Relaxed structures from a DFT study of N on O's site in Y3Al5O12 (Ia-3d)

They can include metastable forms and reference structures, such as a clean host or a free molecule. Learned potentials proposed many of the starting structures, and made any amorphous part.

A periodic cell (Al40NO95Y24, charge +5), relaxed in r2SCAN:
160
Lattice="0 0 -12.0104 0 12.0104 0 12.0104 0 0" pbc="T T T"
Al 11.993 0.014 -11.986
Al 6.226 0.061 -11.968
Al 9.079 1.521 -12.005
Al 2.972 4.532 -11.962
Y 9.013 4.506 -12.005
Y 9.059 10.487 -11.98
Al 2.955 10.521 -11.918
Y 3.028 1.546 -11.749
O 6.587 4.187 -11.654
O 0.63 7.783 -11.662
O 5.394 1.731 -11.645
O 11.414 10.217 -11.644
O 7.885 0.385 -11.382
O 4.206 5.65 -11.409
O 10.224 6.361 -11.43
O 1.781 11.647 -11.287
O 9.649 2.652 -10.786
O 8.387 8.637 -10.81
O 3.644 9.384 -10.835
O 2.376 3.418 -10.737
Al 6.008 2.984 -10.496
Y 11.994 3.021 -10.488
Al 0.013 8.989 -10.518
Y 6.03 8.987 -10.52
O 11.631 0.645 -10.255
O 5.586 11.456 -10.309
O 0.37 5.396 -10.236
O 6.386 6.603 -10.239
O 8.65 4.784 -9.607
O 2.646 7.232 -9.645
O 9.366 10.795 -9.645
O 3.372 1.235 -9.541
O 7.231 2.382 -9.38
O 4.782 3.588 -9.372
O 10.798 8.4 -9.39
O 1.234 9.602 -9.397
Al 10.48 0.019 -9.08
Y 7.52 0.002 -8.984
Al 9.021 3.004 -9
Al 2.985 3.058 -8.975
Al 1.503 6.026 -9.033
Y 4.527 6.026 -9.033
Al 7.517 6.009 -9.012
Y 10.505 6.008 -9.017
Al 3.01 9 -9.012
Al 9.007 9.01 -9.01
Y 1.482 11.968 -9.035
Al 4.519 11.999 -9.011
O 4.793 8.412 -8.654
O 7.215 9.646 -8.654
O 1.234 2.385 -8.607
O 10.816 3.583 -8.584
O 9.389 1.214 -8.38
O 2.637 4.824 -8.388
O 8.644 7.23 -8.402
O 3.383 10.793 -8.417
O 11.604 11.381 -7.891
O 5.633 0.604 -7.794
O 6.38 5.399 -7.795
O 0.376 6.62 -7.806
Al 0.041 2.989 -7.467
Y 6.049 3.039 -7.509
Al 6.01 9.02 -7.52
Y 12 8.985 -7.538
O 3.588 2.705 -7.174
O 8.39 3.361 -7.215
O 2.38 8.649 -7.235
O 9.631 9.399 -7.225
O 1.754 0.312 -6.673
O 10.236 5.63 -6.595
O 4.217 6.385 -6.641
O 7.83 11.659 -6.595
O 6.618 7.804 -6.39
O 5.412 10.235 -6.373
Al 3.06 1.367 -6.272
O 0.669 4.221 -6.336
O 11.512 1.776 -6.229
Al 11.944 11.947 -6.236
Y 3.044 4.608 -6.077
Al 3 7.513 -6.05
Y 8.977 1.511 -5.988
Al 8.966 4.535 -6.035
Al 6.021 6.029 -6.018
Al 0.009 6.075 -6.038
Y 9.009 7.523 -6.013
Y 3.008 10.456 -6.029
Al 9.049 10.52 -5.994
Al 6.044 11.998 -6.043
O 6.572 1.787 -5.616
O 5.365 4.242 -5.629
O 11.423 7.835 -5.648
O 0.581 10.309 -5.621
O 4.212 0.367 -5.446
O 7.775 5.65 -5.397
O 1.788 6.402 -5.411
O 10.299 11.676 -5.373
O 9.537 3.401 -4.782
O 3.641 8.607 -4.838
O 8.42 9.403 -4.784
O 2.198 2.241 -4.742
Al 5.944 3.014 -4.509
Y 11.733 3.32 -4.51
Y 6.057 8.994 -4.526
Al 12.005 9.055 -4.51
O 11.615 5.497 -4.226
O 5.643 6.64 -4.224
O 6.418 11.414 -4.226
N 1.697 1.221 -4.07
O 3.364 4.858 -3.653
O 8.657 1.205 -3.59
O 9.352 7.233 -3.603
O 2.71 10.746 -3.643
O 4.632 2.426 -3.38
O 7.16 3.559 -3.353
O 1.221 8.44 -3.378
O 10.781 9.63 -3.37
Y 4.605 12.005 -3.182
Al 3.076 8.936 -3.117
Al 7.527 -0.001 -2.977
Al 8.952 2.98 -2.99
Y 7.498 6.003 -3.007
Al 10.466 6.035 -2.985
Y 1.474 6.105 -3.026
Al 4.521 6.066 -3.01
Al 8.992 9.004 -3.004
O 2.151 1.214 -2.907
Y 10.503 11.958 -2.95
Al 3.085 3.305 -2.844
O 10.895 2.31 -2.697
O 1.258 3.622 -2.715
O 4.792 9.615 -2.65
O 7.226 8.422 -2.629
O 9.387 4.751 -2.428
O 3.365 7.256 -2.393
O 8.663 10.814 -2.361
Al 2.006 11.197 -2.13
O 6.324 0.582 -1.781
O 5.592 5.371 -1.796
O 11.632 6.607 -1.793
O 0.346 11.394 -1.781
Al 0.064 2.968 -1.523
Y 6.022 3.008 -1.476
Y 11.891 8.916 -1.489
Al 6.004 9.019 -1.511
O 2.289 9.553 -1.265
O 8.417 2.61 -1.218
O 9.602 8.627 -1.213
O 3.472 11.794 -1.152
O 3.554 3.314 -1.134
O 10.265 0.385 -0.623
O 1.794 5.636 -0.645
O 7.782 6.348 -0.627
O 0.732 1.763 -0.411
O 11.441 4.178 -0.406
O 5.401 7.793 -0.389
O 6.534 10.283 -0.386
Al 0.002 5.983 -0.005
Al 6.004 6.003 -0.008
Y 3.015 7.501 -0.009
Al 8.984 7.486 -0.002

A periodic cell (Al40NO95Y24, charge +4, atomic moments summing to 0.8 μB), relaxed in r2SCAN:
160
Lattice="0 0 -12.0104 0 12.0104 0 12.0104 0 0" pbc="T T T"
Al 11.986 0.022 -11.981
Al 6.212 0.063 -11.973
Al 9.065 1.526 -12.006
Al 2.967 4.524 -11.988
Y 9.005 4.51 -12.008
Y 9.05 10.489 -11.984
Al 2.929 10.521 -11.943
Y 3.011 1.549 -11.768
O 6.578 4.192 -11.654
O 0.623 7.793 -11.663
O 5.386 1.735 -11.648
O 11.405 10.223 -11.645
O 7.874 0.386 -11.383
O 4.198 5.647 -11.422
O 10.216 6.371 -11.426
O 1.766 11.651 -11.289
O 9.636 2.654 -10.786
O 8.379 8.642 -10.811
O 3.623 9.39 -10.846
O 2.376 3.423 -10.746
Al 5.997 2.987 -10.501
Y 11.988 3.026 -10.489
Al 0.003 8.996 -10.519
Y 6.017 8.994 -10.52
O 5.582 11.457 -10.306
O 11.619 0.644 -10.245
O 0.359 5.403 -10.234
O 6.371 6.606 -10.24
O 3.367 1.238 -9.556
O 8.638 4.79 -9.61
O 2.638 7.231 -9.644
O 9.36 10.796 -9.643
O 7.222 2.388 -9.384
O 4.774 3.59 -9.372
O 10.789 8.405 -9.391
O 1.223 9.605 -9.394
Al 10.472 0.018 -9.071
Y 7.515 0.004 -8.986
Al 2.979 3.049 -8.972
Al 9.01 3.01 -9.001
Al 1.495 6.025 -9.031
Y 4.512 6.019 -9.031
Al 7.504 6.012 -9.015
Y 10.496 6.012 -9.015
Al 2.999 9.005 -9.015
Al 8.999 9.013 -9.01
Y 1.481 11.983 -9.024
Al 4.51 12.007 -9.009
O 4.783 8.415 -8.658
O 7.207 9.645 -8.654
O 1.219 2.391 -8.614
O 10.8 3.59 -8.593
O 9.378 1.217 -8.383
O 2.626 4.819 -8.387
O 8.631 7.235 -8.407
O 3.374 10.796 -8.422
O 11.6 11.382 -7.884
O 5.641 0.602 -7.802
O 6.371 5.401 -7.798
O 0.367 6.627 -7.808
Al 0.022 2.995 -7.475
Y 6.032 3.032 -7.511
Al 6.002 9.019 -7.52
Y 11.995 8.981 -7.535
O 3.575 2.684 -7.176
O 8.386 3.367 -7.213
O 2.376 8.65 -7.234
O 9.623 9.402 -7.223
O 1.749 0.327 -6.653
O 10.222 5.644 -6.606
O 4.206 6.376 -6.64
O 7.829 11.66 -6.595
O 0.633 4.236 -6.357
O 6.607 7.801 -6.39
O 5.408 10.235 -6.377
O 11.496 1.773 -6.255
Al 3.018 1.412 -6.164
Al 11.952 11.953 -6.23
Y 3.021 4.589 -6.063
Y 8.981 1.521 -5.988
Al 8.975 4.533 -6.025
Al 6.009 6.022 -6.018
Al 12.007 6.057 -6.037
Al 2.993 7.51 -6.046
Y 8.999 7.524 -6.015
Y 3.002 10.47 -6.02
Al 9.048 10.526 -5.99
Al 6.036 12.002 -6.043
O 6.58 1.792 -5.623
O 5.365 4.236 -5.635
O 11.413 7.827 -5.647
O 0.572 10.301 -5.624
O 4.216 0.366 -5.454
O 7.772 5.648 -5.399
O 1.782 6.393 -5.412
O 10.3 11.681 -5.368
O 9.568 3.4 -4.785
O 3.635 8.604 -4.836
O 8.416 9.406 -4.785
O 2.232 2.346 -4.749
Al 5.964 3.02 -4.509
Y 11.81 3.255 -4.5
Y 6.035 8.998 -4.524
Al 12 9.047 -4.511
O 11.611 5.469 -4.231
O 5.632 6.63 -4.225
O 6.405 11.42 -4.231
N 1.557 1.324 -4.017
O 2.707 10.732 -3.657
O 8.649 1.207 -3.595
O 3.354 4.824 -3.646
O 9.353 7.233 -3.607
O 4.681 2.429 -3.38
O 7.179 3.575 -3.358
O 1.211 8.423 -3.386
O 10.78 9.635 -3.371
Y 4.574 0.034 -3.192
Al 3.055 8.949 -3.104
Al 7.516 0 -2.983
Al 8.975 2.988 -2.989
Al 4.504 6.043 -3.016
Y 7.492 6.005 -3.009
Al 10.47 6.028 -2.994
Y 1.468 6.077 -3.024
Al 8.99 9.008 -3.006
O 2.261 1.185 -2.889
Al 3.042 3.211 -2.899
Y 10.499 11.972 -2.948
O 10.845 2.338 -2.67
O 1.227 3.64 -2.685
O 4.786 9.609 -2.651
O 7.221 8.425 -2.631
O 9.376 4.767 -2.418
O 3.357 7.246 -2.395
O 8.659 10.819 -2.364
Al 2.012 11.321 -2.18
O 6.32 0.58 -1.781
O 5.591 5.374 -1.8
O 11.624 6.612 -1.795
O 0.345 11.413 -1.779
Al 0.041 2.977 -1.513
Y 6.01 3.01 -1.489
Y 11.911 8.933 -1.501
Al 5.995 9.021 -1.513
O 2.276 9.565 -1.293
O 8.402 2.616 -1.216
O 3.533 3.302 -1.166
O 9.599 8.632 -1.216
O 3.495 11.787 -1.134
O 10.251 0.386 -0.618
O 1.783 5.642 -0.638
O 7.774 6.356 -0.624
O 0.695 1.776 -0.385
O 11.42 4.192 -0.394
O 5.394 7.795 -0.387
O 6.531 10.281 -0.385
Al 5.995 6.002 -0.012
Al 12.003 5.992 -0.007
Y 3.007 7.499 -0.016
Al 8.98 7.493 -0.005

A periodic cell (Al20NO47Y12, charge +2, atomic moments summing to 0.7 μB), relaxed in r2SCAN:
80
Lattice="6.0052 6.0052 -6.0052 6.0052 6.0052 6.0052 6.0052 -6.0052 -6.0052" pbc="T T T"
O 11.62 0.609 -10.298
Al 9.028 -2.941 -8.979
Al 10.516 0.045 -9.046
Al 9.032 2.979 -8.999
O 13.23 2.287 -8.597
O 9.387 1.224 -8.384
Al 12.012 2.952 -7.494
O 8.388 3.374 -7.227
O 7.774 -0.362 -6.611
O 6.617 -4.22 -6.406
O 12.612 4.218 -6.402
O 11.361 1.775 -6.322
Al 11.755 -0.075 -6.124
Al 8.942 -1.515 -5.993
Y 8.941 1.527 -5.98
Al 9.019 4.509 -6.038
Y 15.004 4.528 -6.015
O 6.594 1.787 -5.643
O 7.778 5.642 -5.488
O 10.153 -0.374 -5.363
O 13.794 6.367 -5.408
O 8.374 -2.66 -4.78
O 9.592 3.421 -4.77
O 14.416 2.736 -4.722
Y 6.021 -3.018 -4.514
Al 6.004 3.027 -4.538
Y 11.968 3.18 -4.511
O 6.391 -0.621 -4.225
O 11.626 5.414 -4.211
O 8.638 1.211 -3.603
O 15.402 4.826 -3.6
O 9.37 7.192 -3.649
O 4.797 2.419 -3.4
O 7.23 3.611 -3.407
O 13.23 8.417 -3.398
Y 7.51 5.943 -3.244
Y 10.44 -0.061 -2.998
Y 4.566 -0.03 -2.983
Al 7.51 -0.012 -3.011
Al 9.003 2.995 -2.999
Al 10.497 6.016 -2.972
Y 13.525 6.023 -2.999
Al 8.985 8.95 -2.991
O 10.835 2.357 -2.701
O 4.822 -2.437 -2.637
O 13.22 3.639 -2.627
O 8.633 -1.242 -2.402
O 2.705 1.238 -2.378
O 9.321 4.846 -2.315
O 5.713 5.467 -1.854
O 6.398 0.614 -1.796
O 11.645 6.622 -1.787
Y 6.03 2.971 -1.532
Al 12.01 2.993 -1.518
Y 12.017 8.976 -1.528
O 8.415 2.641 -1.221
O 3.63 3.416 -1.205
O 9.565 8.571 -1.181
O 10.205 0.369 -0.666
O 4.236 -0.378 -0.625
O 11.385 4.199 -0.378
Al 11.986 0.028 -0.075
Al 6.009 0.014 -0.014
Y 3.038 1.513 -0.026
Al 9 1.489 -0.017
Al 12.016 5.99 -0.01
Y 9.04 4.454 0.051
O 7.63 6.491 0.217
Al 9.134 7.597 0.2
O 5.4 1.778 0.345
O 6.52 4.224 0.326
O 11.417 10.235 0.301
O 10.246 6.341 0.615
O 9.614 2.614 1.201
N 6.855 6.487 1.402
Al 5.981 2.988 1.487
O 8.716 4.751 2.418
O 4.763 3.577 2.639
Al 7.661 5.976 3.069
O 6.353 5.47 4.09

A periodic cell (Al20NO47Y12, charge +5), relaxed in r2SCAN:
80
Lattice="6.0052 6.0052 -6.0052 6.0052 6.0052 6.0052 6.0052 -6.0052 -6.0052" pbc="T T T"
O 11.642 0.622 -10.287
Al 10.487 0.028 -9.122
Al 9.295 2.885 -9.093
Al 9.089 -2.736 -8.845
O 13.241 2.342 -8.628
O 9.353 1.208 -8.426
Al 12.101 2.963 -7.46
O 8.433 3.547 -7.305
O 7.807 -0.347 -6.616
O 6.698 -4.245 -6.441
Al 11.911 -0.071 -6.262
O 12.663 4.235 -6.34
O 11.503 1.764 -6.247
Al 6.017 -0.039 -6.005
Y 8.952 1.529 -5.986
Al 9.036 4.58 -6
Y 15 4.614 -6.042
Al 9 -1.461 -5.947
O 6.587 1.776 -5.612
O 10.258 -0.313 -5.38
O 7.788 5.646 -5.408
O 13.788 6.444 -5.357
O 9.563 3.403 -4.817
O 8.374 -2.58 -4.745
O 14.172 2.166 -4.63
Y 6.072 -3.02 -4.533
Al 5.953 2.993 -4.477
Y 11.767 3.276 -4.509
O 11.592 5.476 -4.252
O 6.364 -0.598 -4.214
O 15.334 4.818 -3.693
O 8.648 1.221 -3.636
O 9.349 7.23 -3.559
O 7.18 3.569 -3.359
O 4.658 2.409 -3.346
Y 7.48 5.932 -3.066
Al 8.921 -2.972 -2.988
Y 4.587 -0.019 -3.038
Al 7.507 0.031 -3.013
Y 10.466 -0.027 -2.977
Al 8.961 2.979 -3.005
Al 10.471 6.003 -2.997
Y 13.468 6.023 -2.994
O 10.865 2.317 -2.702
O 13.243 3.668 -2.697
O 4.896 -2.452 -2.599
O 8.619 -1.177 -2.368
O 9.392 4.743 -2.431
O 5.54 5.34 -1.904
O 6.387 0.644 -1.792
O 11.619 6.607 -1.799
Y 6.035 2.975 -1.476
Al 12.045 2.976 -1.53
Y 11.69 8.831 -1.386
O 8.402 2.635 -1.224
O 3.574 3.351 -1.134
O 9.456 8.677 -1.124
O 4.193 -0.272 -0.671
O 7.718 6.265 -0.674
O 10.216 0.365 -0.646
O 11.433 4.195 -0.4
Al 8.958 7.345 -0.17
Al 6.024 0.08 -0.022
Al 9.016 1.506 -0.03
Y 9.061 4.454 -0.033
Y 3.037 1.531 0.205
O 5.411 1.824 0.411
O 6.53 4.314 0.421
O 11.34 10.203 0.382
O 10.213 6.382 0.545
O 9.684 2.583 1.179
Al 5.899 3.086 1.517
N 7.801 7.158 2.18
O 8.865 4.746 2.338
O 7.176 2.808 2.745
O 4.679 3.598 2.676
O 8.281 7.318 3.306
Al 7.585 4.504 3.429
O 6.297 5.304 4.18
Al 6.013 6.007 5.976

A periodic cell (Al20NO47Y12, charge +5), relaxed in HSE06:
80
Lattice="6.0052 6.0052 -6.0052 6.0052 6.0052 6.0052 6.0052 -6.0052 -6.0052" pbc="T T T"
Al 11.998 0.028 -11.977
O 11.625 0.669 -10.243
Al 10.479 0.074 -9.078
Al 9.09 -2.691 -8.831
O 13.238 2.398 -8.597
O 9.363 1.239 -8.365
Al 12.043 2.993 -7.465
O 8.246 3.525 -7.258
O 7.833 -0.354 -6.619
O 6.73 -4.235 -6.407
O 12.605 4.281 -6.347
Al 11.928 -0.078 -6.246
O 11.51 1.776 -6.23
Y 8.969 1.5 -5.984
Y 15.099 4.585 -6.043
Al 9.017 -1.465 -5.929
Al 8.875 4.534 -5.927
O 6.577 1.771 -5.629
O 10.279 -0.314 -5.368
O 13.892 6.406 -5.371
O 7.744 5.653 -5.255
O 9.565 3.4 -4.831
O 8.395 -2.575 -4.723
O 14.188 2.207 -4.735
Y 6.034 -3.005 -4.497
Al 5.942 2.982 -4.496
Y 11.762 3.298 -4.508
O 11.555 5.505 -4.321
O 6.403 -0.609 -4.224
O 15.348 4.851 -3.671
O 8.666 1.204 -3.619
O 9.342 7.236 -3.529
O 4.63 2.416 -3.36
O 7.169 3.537 -3.355
O 13.227 8.412 -3.371
Y 4.597 -0.024 -3.167
Al 8.968 -2.961 -2.966
Al 7.525 0.008 -2.996
Y 10.509 -0.045 -2.963
Al 8.957 2.961 -2.982
Y 7.467 5.947 -3.023
Al 10.476 6.008 -2.995
Y 13.489 6.1 -2.996
O 10.882 2.316 -2.705
O 13.256 3.642 -2.717
O 4.805 -2.428 -2.586
O 9.388 4.741 -2.441
O 8.668 -1.169 -2.339
O 5.543 5.351 -1.888
O 6.323 0.58 -1.79
O 11.625 6.593 -1.8
Y 6.009 2.963 -1.495
Al 12.069 2.969 -1.524
Y 11.914 8.93 -1.487
O 8.397 2.61 -1.217
O 9.568 8.688 -1.15
O 3.434 -0.22 -1.145
O 3.566 3.332 -1.12
O 7.745 6.27 -0.681
O 10.253 0.373 -0.636
O 11.445 4.18 -0.395
Al 9.035 7.338 -0.263
Al 6.24 0.114 0.013
Al 9.075 1.518 -0.025
Y 9.009 4.434 -0.01
Al 12.04 5.957 -0.033
Y 3.023 1.546 0.261
O 5.41 1.761 0.358
O 6.546 4.253 0.362
O 11.367 10.219 0.382
O 10.203 6.334 0.545
O 9.678 2.614 1.189
Al 5.993 3.021 1.513
N 7.713 7.223 1.949
O 8.727 4.719 2.373
O 4.767 3.596 2.654
Al 9.087 2.924 2.913
O 8.137 7.214 3.085
Al 7.995 5.182 3.865
O 6.339 5.372 4.237

A periodic cell (Al20NO47Y12, charge +4, net moment 1 μB), relaxed in HSE06:
80
Lattice="6.0052 6.0052 -6.0052 6.0052 6.0052 6.0052 6.0052 -6.0052 -6.0052" pbc="T T T"
Al 11.994 0.021 -11.972
O 11.62 0.647 -10.233
Al 10.472 0.039 -9.071
Al 14.982 3.033 -8.965
Al 9.046 -2.8 -8.886
O 13.236 2.398 -8.607
O 9.36 1.223 -8.371
Al 12.031 2.993 -7.477
O 8.252 3.53 -7.282
O 7.833 -0.356 -6.612
O 6.704 -4.234 -6.384
O 12.578 4.281 -6.365
O 11.496 1.769 -6.256
Al 9.021 -1.477 -5.953
Y 8.982 1.5 -5.993
Al 8.883 4.523 -5.952
Y 15.086 4.553 -6.029
O 6.596 1.777 -5.637
O 10.282 -0.325 -5.375
O 13.886 6.388 -5.377
O 7.749 5.645 -5.262
O 14.222 2.328 -4.752
O 9.586 3.397 -4.843
O 8.404 -2.574 -4.727
Y 6.014 -3.004 -4.49
Al 5.97 2.988 -4.502
Y 11.827 3.236 -4.502
O 11.566 5.483 -4.311
O 6.394 -0.604 -4.224
O 15.347 4.807 -3.66
O 8.667 1.199 -3.617
O 9.352 7.233 -3.545
O 4.685 2.414 -3.366
O 7.19 3.548 -3.358
O 13.22 8.394 -3.38
Y 4.568 0.024 -3.185
Al 7.52 0.003 -2.997
Y 10.516 -0.038 -2.96
Al 8.977 2.968 -2.984
Y 7.476 5.959 -3.011
Al 10.485 6.003 -2.993
Y 13.494 6.066 -2.992
O 10.847 2.336 -2.682
O 13.228 3.659 -2.687
O 4.797 -2.44 -2.594
O 9.381 4.752 -2.433
O 8.67 -1.174 -2.342
O 5.555 5.342 -1.88
O 6.323 0.579 -1.791
O 11.64 6.589 -1.802
Y 6.008 2.959 -1.504
Al 12.054 2.968 -1.513
Y 11.936 8.939 -1.495
O 8.394 2.611 -1.214
O 3.551 3.311 -1.151
O 9.572 8.668 -1.154
O 3.466 -0.222 -1.13
O 7.746 6.289 -0.656
O 10.243 0.358 -0.63
O 11.436 4.183 -0.383
Al 5.936 5.932 -0.232
Al 9.001 7.388 -0.153
Al 6.224 0.097 0.014
Al 9.066 1.511 -0.022
Y 9.008 4.449 -0.002
Al 12.037 5.962 -0.032
Y 3.01 1.545 0.247
O 5.403 1.755 0.358
O 6.546 4.248 0.362
O 11.374 10.217 0.378
O 10.211 6.34 0.544
O 9.668 2.607 1.192
Al 5.994 3.012 1.509
N 7.564 7.333 1.99
O 8.725 4.71 2.362
O 4.774 3.599 2.654
Al 9.066 2.937 2.928
O 8.25 7.196 3.1
Al 8.006 5.321 3.815
O 6.344 5.388 4.237

A periodic cell (Al20NO47Y12, charge +3, net moment 2 μB), relaxed in HSE06:
80
Lattice="6.0052 6.0052 -6.0052 6.0052 6.0052 6.0052 6.0052 -6.0052 -6.0052" pbc="T T T"
O 11.633 0.655 -10.251
Al 10.517 -0.053 -9.07
Al 9.053 2.772 -8.934
O 13.191 2.399 -8.67
O 9.412 1.118 -8.361
Al 11.998 2.989 -7.517
O 8.44 3.381 -7.266
O 6.631 -4.266 -6.625
O 7.81 -0.379 -6.57
O 12.617 4.228 -6.419
O 11.485 1.755 -6.319
Al 9.041 -1.493 -5.982
Al 6.01 0.002 -5.981
Y 9.004 1.49 -5.964
Al 9.013 4.516 -6.028
Y 14.988 4.481 -5.989
Al 17.891 5.898 -5.902
O 6.623 1.772 -5.642
O 7.791 5.686 -5.467
O 10.31 -0.352 -5.386
O 13.787 6.368 -5.37
O 8.398 -2.637 -4.784
O 14.372 2.594 -4.756
O 9.611 3.368 -4.812
Y 12.001 3.149 -4.553
Y 6.009 -2.968 -4.507
Al 6.015 2.956 -4.494
O 6.345 -0.626 -4.198
O 11.657 5.389 -4.211
O 8.652 1.165 -3.634
O 15.369 4.768 -3.633
O 9.39 7.207 -3.581
O 4.801 2.367 -3.363
O 7.244 3.583 -3.392
O 13.265 8.441 -3.349
Al 8.999 2.947 -3.056
Y 7.534 5.985 -3.084
Y 10.444 -0.125 -3.012
Y 4.52 0.049 -2.967
Al 7.497 -0.021 -3.007
Al 3.057 3.033 -2.981
Al 10.531 6.002 -2.993
Y 13.512 5.97 -2.973
Al 8.99 8.985 -2.971
O 4.727 -2.402 -2.656
O 10.917 2.248 -2.741
O 13.227 3.602 -2.644
O 8.64 -1.227 -2.392
O 9.427 4.736 -2.438
O 2.783 1.274 -2.21
O 5.668 5.354 -1.905
O 6.364 0.613 -1.809
O 11.656 6.587 -1.775
Al 11.941 3.098 -1.565
Y 6.04 2.966 -1.522
Y 11.996 8.981 -1.493
O 8.463 2.593 -1.258
O 3.685 3.416 -1.184
O 9.6 8.624 -1.197
O 7.792 6.352 -0.676
O 4.257 -0.378 -0.591
O 10.182 0.361 -0.527
O 11.382 4.201 -0.366
Y 9.03 4.505 -0.183
Al 5.988 5.935 -0.232
Al 6.037 0.003 -0.008
Al 8.978 1.51 0.04
Al 8.988 7.485 0.018
Y 3.211 1.547 0.127
O 6.612 4.21 0.292
O 5.457 1.784 0.389
O 11.368 10.171 0.424
O 10.19 6.321 0.636
O 9.513 2.743 1.252
Al 6.056 3.029 1.498
N 6.931 6.264 2.003
O 7.917 5.518 2.058
O 4.803 3.589 2.627
Al 7.194 6.756 3.988
O 6.25 5.372 4.329

A periodic cell (Al20NO47Y12, charge +2, net moment 1 μB), relaxed in HSE06:
80
Lattice="6.0052 6.0052 -6.0052 6.0052 6.0052 6.0052 6.0052 -6.0052 -6.0052" pbc="T T T"
O 11.624 0.593 -10.25
Al 10.482 -0.029 -9.066
Al 9.028 3.004 -9.005
Al 14.985 3.008 -8.99
Al 9.039 -2.963 -8.778
O 13.226 2.405 -8.645
O 9.371 1.19 -8.436
Al 12.041 3.018 -7.503
O 8.395 3.372 -7.223
O 7.832 -0.355 -6.587
O 6.621 -4.209 -6.37
O 11.401 1.823 -6.362
O 12.69 4.224 -6.35
Al 12.016 0.016 -6.151
Al 6.014 -0.002 -6.01
Y 9.005 1.515 -6.017
Al 9.002 4.519 -6.03
Y 15.053 4.596 -6.039
Al 9.046 -1.452 -5.92
O 6.589 1.795 -5.631
O 7.799 5.655 -5.437
O 13.812 6.397 -5.393
O 10.302 -0.31 -5.33
O 8.42 -2.607 -4.754
O 13.86 1.88 -4.766
O 9.571 3.386 -4.797
Y 6.012 -2.996 -4.506
Al 5.966 3.016 -4.515
Y 11.805 3.229 -4.524
O 6.366 -0.595 -4.22
O 11.639 5.451 -4.219
O 15.333 4.715 -3.66
O 8.641 1.216 -3.619
O 9.365 7.224 -3.565
O 4.712 2.438 -3.396
O 7.191 3.594 -3.375
O 13.229 8.424 -3.368
Y 7.497 5.955 -3.073
Y 4.537 -0.005 -3.001
Al 7.499 0.021 -3.015
Y 10.458 -0.023 -2.986
Al 8.977 2.986 -3.007
Al 10.504 6.018 -2.982
Y 13.507 6.037 -3.001
O 10.836 2.323 -2.686
O 13.238 3.578 -2.689
O 4.812 -2.395 -2.624
O 8.647 -1.178 -2.384
O 9.416 4.745 -2.443
O 2.721 1.249 -2.247
O 6.377 0.632 -1.797
O 5.59 5.38 -1.837
O 11.648 6.628 -1.785
Y 6.019 3.02 -1.491
Al 12.028 2.976 -1.524
Y 12.035 8.998 -1.493
O 8.404 2.639 -1.22
O 3.654 3.428 -1.122
O 9.527 8.685 -1.105
O 7.8 6.252 -0.813
O 4.256 -0.384 -0.577
O 10.204 0.386 -0.622
O 11.428 4.208 -0.4
Al 8.967 7.36 -0.158
Al 6.03 0.047 -0.013
Al 12.016 0.033 -0.009
Al 9.005 1.529 0.009
Y 9.037 4.47 -0.02
Y 3.056 1.516 0.08
O 11.408 10.247 0.335
O 5.419 1.816 0.375
O 6.595 4.268 0.39
O 10.197 6.353 0.563
O 9.623 2.655 1.212
Al 6.003 3.035 1.519
N 6.991 6.84 1.57
O 8.683 4.808 2.456
O 4.777 3.599 2.683
Al 7.644 6.013 3.176
O 6.339 5.454 4.159

A periodic cell (Al20NO47Y12, charge +1, net moment 2 μB), relaxed in HSE06:
80
Lattice="6.0052 6.0052 -6.0052 6.0052 6.0052 6.0052 6.0052 -6.0052 -6.0052" pbc="T T T"
O 11.634 0.6 -10.231
Al 10.486 -0.008 -9.044
Al 9.018 2.982 -8.999
O 13.22 2.381 -8.647
O 9.371 1.2 -8.402
Al 12.017 2.998 -7.514
O 8.397 3.369 -7.209
O 7.794 -0.364 -6.602
O 6.602 -4.232 -6.375
O 11.407 1.805 -6.353
O 12.613 4.235 -6.394
Al 11.953 -0.005 -6.145
Al 9.004 -1.498 -5.997
Y 8.99 1.504 -5.994
Al 9.007 4.505 -6.001
Y 15 4.491 -5.981
Al 17.996 6 -5.99
O 6.599 1.778 -5.632
O 10.231 -0.353 -5.394
O 7.789 5.639 -5.41
O 13.789 6.369 -5.397
O 8.405 -2.634 -4.785
O 14.342 2.587 -4.775
O 9.604 3.374 -4.783
Y 5.999 -3.012 -4.511
Al 5.993 2.994 -4.503
Y 11.953 3.16 -4.522
O 6.363 -0.615 -4.219
O 11.635 5.414 -4.22
O 8.637 1.196 -3.605
O 15.353 4.781 -3.626
O 9.368 7.207 -3.601
O 4.773 2.398 -3.371
O 7.21 3.592 -3.369
O 13.212 8.41 -3.36
Y 10.437 -0.059 -2.955
Y 4.525 -0.002 -3.012
Al 7.488 -0.003 -3.008
Al 8.995 2.982 -3.004
Al 14.993 2.999 -2.991
Y 7.508 5.981 -3.042
Al 10.501 6.003 -2.991
Y 13.506 6.018 -2.989
Al 8.992 8.988 -2.996
O 10.842 2.314 -2.692
O 4.8 -2.414 -2.639
O 13.201 3.613 -2.647
O 8.625 -1.213 -2.392
O 9.384 4.768 -2.406
O 2.66 1.208 -2.335
O 6.365 0.619 -1.8
O 5.62 5.386 -1.839
O 11.638 6.604 -1.786
Y 5.991 2.993 -1.51
Al 12.007 2.973 -1.513
Y 11.99 8.975 -1.487
O 8.413 2.629 -1.217
O 3.601 3.38 -1.21
O 9.591 8.639 -1.197
O 4.218 -0.37 -0.596
O 10.199 0.347 -0.606
O 7.777 6.355 -0.622
O 11.396 4.193 -0.382
Al 6.006 0.025 -0.015
Y 3.014 1.509 0.02
Al 8.996 1.493 0.005
Y 9.01 4.492 -0.002
Al 12.003 5.99 -0.003
Al 8.986 7.491 0.001
O 5.401 1.803 0.365
O 6.587 4.238 0.372
O 11.394 10.211 0.37
O 10.204 6.357 0.599
O 9.602 2.628 1.213
Al 5.997 3.011 1.509
N 6.585 6.47 1.695
O 8.675 4.771 2.442
O 4.777 3.607 2.649
Al 7.606 5.922 3.194
O 6.328 5.381 4.227
